Crystal record: RuCoPt2Si8 (P2/m)

This crystal was built from RuCoNi2Si8 (P2/m; itself made from NiSi2 by substitution) by replacing Ni by Pt.

How was it computed?
The geometry is from LDA (420 eV cutoff) under symmetry constraints. Values from the machine-learned potential PET-OMat-S follow a separate relaxation.

Computing times, on virtual CPUs of a shared Intel Xeon (Granite Rapids) server
Method | k-points | One run
LDA | 6×9×6 | 2.6 min on 1 CPU
r2SCAN | 6×9×6 | 4.2 min on 1 CPU
PET-OMat-S | n/a | under 1 s on 1 CPU
One run is the wall time to compute the 12-atom cell from scratch, at fixed geometry with those k-points, plus any analysis of its bands, orbitals and charges, which differs between methods.

The density of states is a broadened average over interpolated bands, and can be 20% or more from the value at the Fermi level itself. The properties listed below are for a state with no moment on Co.

Where are the atoms?
Monoclinic, P2/m (No. 10), with a = 6.837 Å, b = 3.892 Å, c = 6.935 Å, β = 109.8°
Si 2n (0.117, 1/2, 0.848), 2n (0.359, 1/2, 0.613), 2m (0.121, 0, 0.390), 2m (0.379, 0, 0.138)
Co 1f (0, 1/2, 1/2)
Pt 1a (0, 0, 0), 1e (1/2, 1/2, 0)
Ru 1g (1/2, 0, 1/2)

What is known of its stability?
At 0 K, PET-OMat-S finds no imaginary vibration in a supercell of 48 atoms.

What does the calculation predict?
Formation energy (eV/atom): LDA gives −0.519, PET-OMat-S gives −0.428
Volume per atom (Å³): LDA gives 14.47, PET-OMat-S gives 15.11
Bulk modulus (GPa): PET-OMat-S gives 149
Density of states within 0.4 eV of E_F (states/eV per atom): LDA gives 0.27

It has no band gap in LDA.